Relaxed structures: Ba2HfSe4

In Ba2HfSe4, a fraction x of the Ba atoms was replaced by Sr. Every composition used one cell of 14 atoms with 4 of these sites, and the atoms and the lattice relaxed.

Ba3SrHf2Se8 (Pm), relaxed in PBEsol (VASP):
{"group": "Pm", "cell": {"a": 7.273, "b": 7.088, "c": 9.001, "beta": 108.4}, "sites": [["Ba", "1a", 0.7361, 0, 0.4342], ["Ba", "1a", 0.7854, 0, 0.9489], ["Ba", "1b", 0.2665, 0.5, 0.5659], ["Hf", "1a", 0.2304, 0, 0.8057], ["Hf", "1b", 0.7705, 0.5, 0.1948], ["Se", "1a", 0.4113, 0, 0.0893], ["Se", "1a", 0.4223, 0, 0.621], ["Se", "1b", 0.5669, 0.5, 0.3702], ["Se", "1b", 0.5782, 0.5, 0.9138], ["Se", "2c", 0.0102, 0.2393, 0.2583], ["Se", "2c", 0.9962, 0.2657, 0.7441], ["Sr", "1b", 0.2197, 0.5, 0.0512]]}

Ba3SrHf2Se8 (Pm), relaxed in r2SCAN (VASP):
{"group": "Pm", "cell": {"a": 7.406, "b": 7.282, "c": 9.073, "beta": 108.23}, "sites": [["Ba", "1a", 0.7352, 0, 0.4341], ["Ba", "1a", 0.7868, 0, 0.9494], ["Ba", "1b", 0.2668, 0.5, 0.5657], ["Hf", "1a", 0.2328, 0, 0.8062], ["Hf", "1b", 0.7677, 0.5, 0.1941], ["Se", "1a", 0.4134, 0, 0.0867], ["Se", "1a", 0.4247, 0, 0.6245], ["Se", "1b", 0.5643, 0.5, 0.3666], ["Se", "1b", 0.5767, 0.5, 0.9161], ["Se", "2c", 0.0025, 0.2443, 0.2563], ["Se", "2c", 0.0041, 0.2611, 0.7467], ["Sr", "1b", 0.2185, 0.5, 0.0505]]}

BaSrHfSe4 (Pm), unstable to distortion according to a learned potential, relaxed in PBEsol (VASP):
{"group": "Pm", "cell": {"a": 7.25, "b": 7.075, "c": 8.855, "beta": 108.41}, "sites": [["Ba", "1a", 0.7873, 0, 0.9486], ["Ba", "1b", 0.2653, 0.5, 0.5657], ["Hf", "1a", 0.2348, 0, 0.8032], ["Hf", "1b", 0.7683, 0.5, 0.198], ["Se", "1a", 0.4137, 0, 0.0932], ["Se", "1a", 0.4289, 0, 0.6157], ["Se", "1b", 0.5636, 0.5, 0.3739], ["Se", "1b", 0.5782, 0.5, 0.9124], ["Se", "2c", 0.0067, 0.2371, 0.2633], ["Se", "2c", 0.9952, 0.2629, 0.7389], ["Sr", "1a", 0.7396, 0, 0.4342], ["Sr", "1b", 0.2167, 0.5, 0.0508]]}

BaSrHfSe4 (Pm), unstable to distortion according to a learned potential, relaxed in r2SCAN (VASP):
{"group": "Pm", "cell": {"a": 7.375, "b": 7.272, "c": 8.921, "beta": 108.24}, "sites": [["Ba", "1a", 0.7894, 0, 0.9494], ["Ba", "1b", 0.2655, 0.5, 0.5654], ["Hf", "1a", 0.2378, 0, 0.8035], ["Hf", "1b", 0.765, 0.5, 0.1975], ["Se", "1a", 0.4161, 0, 0.0907], ["Se", "1a", 0.432, 0, 0.619], ["Se", "1b", 0.56, 0.5, 0.3698], ["Se", "1b", 0.5765, 0.5, 0.9145], ["Se", "2c", 0.0031, 0.2581, 0.7413], ["Se", "2c", 0.9986, 0.2421, 0.2619], ["Sr", "1a", 0.7395, 0, 0.434], ["Sr", "1b", 0.215, 0.5, 0.0497]]}

BaSr3Hf2Se8 (Pm), unstable to distortion according to a learned potential, relaxed in PBEsol (VASP):
{"group": "Pm", "cell": {"a": 7.21, "b": 7.072, "c": 8.681, "beta": 108.41}, "sites": [["Ba", "1a", 0.7921, 0, 0.9492], ["Hf", "1a", 0.2384, 0, 0.8002], ["Hf", "1b", 0.7625, 0.5, 0.2004], ["Se", "1a", 0.4155, 0, 0.0959], ["Se", "1a", 0.4325, 0, 0.6105], ["Se", "1b", 0.5566, 0.5, 0.3805], ["Se", "1b", 0.5745, 0.5, 0.9072], ["Se", "2c", 0.0077, 0.2406, 0.2685], ["Se", "2c", 0.9987, 0.2645, 0.7341], ["Sr", "1a", 0.7423, 0, 0.4348], ["Sr", "1b", 0.2133, 0.5, 0.051], ["Sr", "1b", 0.2593, 0.5, 0.5652]]}

BaSr3Hf2Se8 (Pm), unstable to distortion according to a learned potential, relaxed in r2SCAN (VASP):
{"group": "Pm", "cell": {"a": 7.326, "b": 7.274, "c": 8.741, "beta": 108.26}, "sites": [["Ba", "1a", 0.795, 0, 0.9503], ["Hf", "1a", 0.2417, 0, 0.8005], ["Hf", "1b", 0.7588, 0.5, 0.1999], ["Se", "1a", 0.4185, 0, 0.0934], ["Se", "1a", 0.4364, 0, 0.6141], ["Se", "1b", 0.5525, 0.5, 0.3766], ["Se", "1b", 0.5721, 0.5, 0.9092], ["Se", "2c", 0.007, 0.2597, 0.7362], ["Se", "2c", 0.9996, 0.2458, 0.2671], ["Sr", "1a", 0.7425, 0, 0.4349], ["Sr", "1b", 0.2108, 0.5, 0.0498], ["Sr", "1b", 0.2585, 0.5, 0.5648]]}
